Relaxed structures: Mg3BN3

A uniaxial stress strained Mg3BN3 along [1-100]. Positive strain is tensile. The atoms and the rest of the lattice relaxed, so that the only stress is the imposed one.

Mg3BN3 (P63/mmc), -1.5% uniaxial strain along [1-100], relaxed in r2SCAN (our DFT code):
{"group": "Cmcm", "cell": {"a": 3.562, "b": 6.031, "c": 16.032}, "sites": [["B", "4a", 0, 0, 0], ["Mg", "4c", 0, 0.0013, 0.75], ["Mg", "8f", 0, 0.3386, 0.6227], ["N", "4c", 0, 0.3382, 0.75], ["N", "8f", 0, 0.0023, 0.5835]]}

Mg3BN3 (P63/mmc), -1.5% uniaxial strain along [1-100], relaxed in PBEsol (our DFT code):
{"group": "Cmcm", "cell": {"a": 3.565, "b": 6.033, "c": 16.06}, "sites": [["B", "4a", 0, 0, 0], ["Mg", "4c", 0, 0.0013, 0.75], ["Mg", "8f", 0, 0.3388, 0.6227], ["N", "4c", 0, 0.3384, 0.75], ["N", "8f", 0, 0.0024, 0.5838]]}

Mg3BN3 (P63/mmc), -1.5% uniaxial strain along [1-100], relaxed in mBEEF (VASP):
{"group": "Cmcm", "cell": {"a": 3.549, "b": 6.01, "c": 16.021}, "sites": [["B", "4a", 0, 0, 0], ["Mg", "4c", 0, 0.0005, 0.75], ["Mg", "8f", 0, 0.3376, 0.6231], ["N", "4c", 0, 0.3373, 0.75], ["N", "8f", 0, 0.0014, 0.5834]]}

Mg3BN3 (P63/mmc), +1.5% uniaxial strain along [1-100], relaxed in r2SCAN (our DFT code):
{"group": "Cmcm", "cell": {"a": 3.51, "b": 6.214, "c": 15.973}, "sites": [["B", "4a", 0, 0, 0], ["Mg", "4c", 0, 0.0013, 0.75], ["Mg", "8f", 0, 0.3286, 0.1226], ["N", "4c", 0, 0.3289, 0.25], ["N", "8f", 0, 0.0022, 0.5839]]}

Mg3BN3 (P63/mmc), +1.5% uniaxial strain along [1-100], relaxed in PBEsol (our DFT code):
{"group": "Cmcm", "cell": {"a": 3.51, "b": 6.217, "c": 16.001}, "sites": [["B", "4a", 0, 0, 0], ["Mg", "4c", 0, 0.0014, 0.75], ["Mg", "8f", 0, 0.3283, 0.1226], ["N", "4c", 0, 0.3286, 0.25], ["N", "8f", 0, 0.0024, 0.5841]]}

Mg3BN3 (P63/mmc), +3% uniaxial strain along [1-100], relaxed in r2SCAN (our DFT code):
{"group": "Cmcm", "cell": {"a": 3.488, "b": 6.306, "c": 15.935}, "sites": [["B", "4a", 0, 0, 0], ["Mg", "4c", 0, 0.0025, 0.75], ["Mg", "8f", 0, 0.3243, 0.1225], ["N", "4c", 0, 0.3248, 0.25], ["N", "8f", 0, 0.0043, 0.5841]]}

Mg3BN3 (P63/mmc), +3% uniaxial strain along [1-100], relaxed in PBEsol (our DFT code):
{"group": "Cmcm", "cell": {"a": 3.487, "b": 6.309, "c": 15.964}, "sites": [["B", "4a", 0, 0, 0], ["Mg", "4c", 0, 0.0028, 0.75], ["Mg", "8f", 0, 0.3237, 0.1225], ["N", "4c", 0, 0.3243, 0.25], ["N", "8f", 0, 0.0046, 0.5843]]}

Mg3BN3 (P63/mmc), +3% uniaxial strain along [1-100], relaxed in mBEEF (VASP):
{"group": "Cmcm", "cell": {"a": 3.478, "b": 6.285, "c": 15.926}, "sites": [["B", "4a", 0, 0, 0], ["Mg", "4c", 0, 0.0017, 0.75], ["Mg", "8f", 0, 0.3253, 0.1229], ["N", "4c", 0, 0.3257, 0.25], ["N", "8f", 0, 0.0034, 0.5839]]}

Mg3BN3 (P63/mmc), +3% uniaxial strain along [1-100], other dimensions held, relaxed in r2SCAN (our DFT code):
{"group": "Cmcm", "cell": {"a": 3.535, "b": 6.306, "c": 16.005}, "sites": [["B", "4a", 0, 0, 0], ["Mg", "4c", 0, 0.0014, 0.75], ["Mg", "8f", 0, 0.3274, 0.1225], ["N", "4c", 0, 0.3278, 0.25], ["N", "8f", 0, 0.0027, 0.5839]]}

Mg3BN3 (P63/mmc), +3% uniaxial strain along [1-100], other dimensions held, relaxed in PBEsol (our DFT code):
{"group": "Cmcm", "cell": {"a": 3.536, "b": 6.309, "c": 16.033}, "sites": [["B", "4a", 0, 0, 0], ["Mg", "4c", 0, 0.0015, 0.75], ["Mg", "8f", 0, 0.3272, 0.1225], ["N", "4c", 0, 0.3276, 0.25], ["N", "8f", 0, 0.0029, 0.5841]]}

Mg3BN3 (P63/mmc), +3% uniaxial strain along [1-100], other dimensions held, relaxed in mBEEF (VASP):
{"group": "Cmcm", "cell": {"a": 3.523, "b": 6.285, "c": 15.993}, "sites": [["B", "4a", 0, 0, 0], ["Mg", "4c", 0, 0.0009, 0.75], ["Mg", "8f", 0, 0.3281, 0.1229], ["N", "4c", 0, 0.3284, 0.25], ["N", "8f", 0, 0.0021, 0.5837]]}
